Relaxed structures: CuInTe2

Biaxial strain was applied to CuInTe2 in the (0001) plane. Positive strain is tensile. Indices refer to the conventional cell of the ordered crystal (R3m). The atoms and the rest of the lattice relaxed, so that the only stress is the imposed one.

CuInTe2 (R3m), -1.6% biaxial strain in the (0001) plane, relaxed in PBEsol (GPAW):
{"group": "R3m", "cell": {"a": 4.277, "c": 21.743}, "sites": [["Cu", "3a", 0, 0, 0.5078], ["In", "3a", 0, 0, 0.9901], ["Te", "3a", 0, 0, 0.3876], ["Te", "3a", 0, 0, 0.8644]]}

CuInTe2 (R3m), -0.8% biaxial strain in the (0001) plane, relaxed in PBEsol (GPAW):
{"group": "R3m", "cell": {"a": 4.312, "c": 21.623}, "sites": [["Cu", "3a", 0, 0, 0.4916], ["In", "3a", 0, 0, 0.0096], ["Te", "3a", 0, 0, 0.136], ["Te", "3a", 0, 0, 0.6127]]}

CuInTe2 (R3m), +0.8% biaxial strain in the (0001) plane, relaxed in PBEsol (GPAW):
{"group": "R3m", "cell": {"a": 4.381, "c": 21.396}, "sites": [["Cu", "3a", 0, 0, 0.5092], ["In", "3a", 0, 0, 0.991], ["Te", "3a", 0, 0, 0.3866], ["Te", "3a", 0, 0, 0.8632]]}

CuInTe2 (R3m), +1.6% biaxial strain in the (0001) plane, relaxed in PBEsol (GPAW):
{"group": "R3m", "cell": {"a": 4.416, "c": 21.288}, "sites": [["Cu", "3a", 0, 0, 0.4905], ["In", "3a", 0, 0, 0.0087], ["Te", "3a", 0, 0, 0.1371], ["Te", "3a", 0, 0, 0.6137]]}

CuInTe2 (R3m), +1.6% biaxial strain in the (0001) plane, other dimensions held, relaxed in PBEsol (GPAW):
{"group": "R3m", "cell": {"a": 4.416, "c": 21.507}, "sites": [["Cu", "3a", 0, 0, 0.491], ["In", "3a", 0, 0, 0.0088], ["Te", "3a", 0, 0, 0.1366], ["Te", "3a", 0, 0, 0.6136]]}
